Relaxed structures: Ca6S5

In Ca6S5, a fraction x of the S atoms was replaced by Se. Every composition used one cell of 11 atoms with 5 of these sites, and the atoms and the lattice relaxed.

Ca6S5 (C2/m), relaxed in LDA (CP2K):
{"group": "C2/m", "cell": {"a": 6.833, "b": 11.834, "c": 6.835, "beta": 109.49}, "sites": [["Ca", "4i", 0.2485, 0.5, 0.2504], ["Ca", "8j", 0.2487, 0.3342, 0.7487], ["S", "2a", 0, 0, 0], ["S", "4g", 0, 0.3324, 0], ["S", "4h", 0, 0.1665, 0.5]]}

Ca6SeS4 (C2/m), relaxed in PBEsol (our DFT code):
{"group": "C2/m", "cell": {"a": 6.915, "b": 12.048, "c": 6.916, "beta": 109.25}, "sites": [["Ca", "4i", 0.2425, 0.5, 0.256], ["Ca", "8j", 0.2472, 0.3295, 0.7477], ["S", "4g", 0, 0.3333, 0], ["S", "4h", 0, 0.1654, 0.5], ["Se", "2a", 0, 0, 0]]}

Ca6SeS4 (C2/m), relaxed in r2SCAN (our DFT code):
{"group": "C2/m", "cell": {"a": 6.993, "b": 12.18, "c": 6.993, "beta": 109.27}, "sites": [["Ca", "4i", 0.2428, 0.5, 0.256], ["Ca", "8j", 0.2472, 0.3297, 0.7479], ["S", "4g", 0, 0.3335, 0], ["S", "4h", 0, 0.1657, 0.5], ["Se", "2a", 0, 0, 0]]}

Ca6SeS4 (C2/m), relaxed in r2SCAN+D4 (our DFT code):
{"group": "C2/m", "cell": {"a": 6.971, "b": 12.143, "c": 6.971, "beta": 109.26}, "sites": [["Ca", "4i", 0.2425, 0.5, 0.2562], ["Ca", "8j", 0.2469, 0.3299, 0.7477], ["S", "4g", 0, 0.3335, 0], ["S", "4h", 0, 0.1657, 0.5], ["Se", "2a", 0, 0, 0]]}

Ca6Se3S2 (C2/m), relaxed in PBEsol (our DFT code):
{"group": "C2/m", "cell": {"a": 7.021, "b": 12.22, "c": 7.039, "beta": 109.15}, "sites": [["Ca", "4i", 0.2351, 0.5, 0.248], ["Ca", "8j", 0.2472, 0.3318, 0.7551], ["S", "4g", 0, 0.3323, 0], ["Se", "2a", 0, 0, 0], ["Se", "4h", 0, 0.1649, 0.5]]}

Ca6Se3S2 (C2/m), relaxed in r2SCAN (our DFT code):
{"group": "C2/m", "cell": {"a": 7.099, "b": 12.356, "c": 7.117, "beta": 109.16}, "sites": [["Ca", "4i", 0.2357, 0.5, 0.2486], ["Ca", "8j", 0.2472, 0.332, 0.7551], ["S", "4g", 0, 0.3328, 0], ["Se", "2a", 0, 0, 0], ["Se", "4h", 0, 0.1653, 0.5]]}

Ca6Se3S2 (C2/m), relaxed in r2SCAN+D4 (our DFT code):
{"group": "C2/m", "cell": {"a": 7.078, "b": 12.318, "c": 7.095, "beta": 109.15}, "sites": [["Ca", "4i", 0.2354, 0.5, 0.2489], ["Ca", "8j", 0.2469, 0.3321, 0.7549], ["S", "4g", 0, 0.3328, 0], ["Se", "2a", 0, 0, 0], ["Se", "4h", 0, 0.1653, 0.5]]}

Ca6Se3S2 (C2/m), relaxed in LDA (CP2K):
{"group": "C2/m", "cell": {"a": 6.964, "b": 12.125, "c": 6.987, "beta": 109.17}, "sites": [["Ca", "4i", 0.235, 0.5, 0.2488], ["Ca", "8j", 0.2466, 0.3324, 0.7544], ["S", "4g", 0, 0.3321, 0], ["Se", "2a", 0, 0, 0], ["Se", "4h", 0, 0.165, 0.5]]}

Ca6Se4S (C2), relaxed in PBEsol (our DFT code):
{"group": "C2", "cell": {"a": 7.087, "b": 12.301, "c": 7.094, "beta": 109.34}, "sites": [["Ca", "4c", 0.241, 0.4968, 0.2497], ["Ca", "4c", 0.2418, 0.3355, 0.7507], ["Ca", "4c", 0.2472, 0.1685, 0.2478], ["S", "2a", 0, 0.3325, 0], ["Se", "2a", 0, 0.6679, 0], ["Se", "2a", 0, 0, 0], ["Se", "2b", 0, 0.1647, 0.5], ["Se", "2b", 0, 0.8332, 0.5]]}

Ca6Se4S (C2), relaxed in r2SCAN (our DFT code):
{"group": "C2", "cell": {"a": 7.165, "b": 12.438, "c": 7.172, "beta": 109.34}, "sites": [["Ca", "4c", 0.2414, 0.4969, 0.2502], ["Ca", "4c", 0.2421, 0.3355, 0.751], ["Ca", "4c", 0.2472, 0.1684, 0.2477], ["S", "2a", 0, 0.3329, 0], ["Se", "2a", 0, 0.6674, 0], ["Se", "2a", 0, 0, 0], ["Se", "2b", 0, 0.1651, 0.5], ["Se", "2b", 0, 0.8331, 0.5]]}

Ca6Se4S (C2), relaxed in r2SCAN+D4 (our DFT code):
{"group": "C2", "cell": {"a": 7.143, "b": 12.4, "c": 7.15, "beta": 109.34}, "sites": [["Ca", "4c", 0.241, 0.4969, 0.2504], ["Ca", "4c", 0.2418, 0.3357, 0.7508], ["Ca", "4c", 0.2475, 0.1682, 0.2479], ["S", "2a", 0, 0.3329, 0], ["Se", "2a", 0, 0.6675, 0], ["Se", "2a", 0, 0, 0], ["Se", "2b", 0, 0.1651, 0.5], ["Se", "2b", 0, 0.8331, 0.5]]}

Ca6Se5 (C2/m), relaxed in PBEsol (our DFT code):
{"group": "C2/m", "cell": {"a": 7.147, "b": 12.377, "c": 7.149, "beta": 109.49}, "sites": [["Ca", "4i", 0.2468, 0.5, 0.2515], ["Ca", "8j", 0.2473, 0.3353, 0.7476], ["Se", "2a", 0, 0, 0], ["Se", "4g", 0, 0.3322, 0], ["Se", "4h", 0, 0.1665, 0.5]]}

Ca6Se5 (C2/m), relaxed in r2SCAN (our DFT code):
{"group": "C2/m", "cell": {"a": 7.227, "b": 12.517, "c": 7.228, "beta": 109.48}, "sites": [["Ca", "4i", 0.247, 0.5, 0.2517], ["Ca", "8j", 0.2475, 0.3352, 0.748], ["Se", "2a", 0, 0, 0], ["Se", "4g", 0, 0.3327, 0], ["Se", "4h", 0, 0.1666, 0.5]]}

Ca6Se5 (C2/m), relaxed in LDA (CP2K):
{"group": "C2/m", "cell": {"a": 7.086, "b": 12.273, "c": 7.089, "beta": 109.49}, "sites": [["Ca", "4i", 0.246, 0.5, 0.2519], ["Ca", "8j", 0.2468, 0.3357, 0.7473], ["Se", "2a", 0, 0, 0], ["Se", "4g", 0, 0.3321, 0], ["Se", "4h", 0, 0.1665, 0.5]]}
